Relaxed structures: Ga2SbI

In Ga2SbI, every Ga atom was replaced by Al or In. Each began in the structure of Ga2SbI, and the atoms and the lattice relaxed within its symmetry.

Ga2SbI (P-6m2), unstable to distortion according to a learned potential, relaxed in rev-vdW-DF2 (VASP):
{"group": "P-6m2", "cell": {"a": 4.128, "c": 18.667}, "sites": [["Ga", "2g", 0, 0, 0.4047], ["Ga", "2i", "2/3", "1/3", 0.0687], ["I", "2i", "2/3", "1/3", 0.308], ["Sb", "2g", 0, 0, 0.1327]]}

Al2SbI (P-6m2), held on the lattice of Ga2SbI, relaxed in rev-vdW-DF2 (VASP):
{"group": "P-6m2", "cell": {"a": 4.131, "c": 18.654}, "sites": [["Al", "2g", 0, 0, 0.4051], ["Al", "2i", "2/3", "1/3", 0.0716], ["I", "2i", "2/3", "1/3", 0.3076], ["Sb", "2g", 0, 0, 0.1361]]}
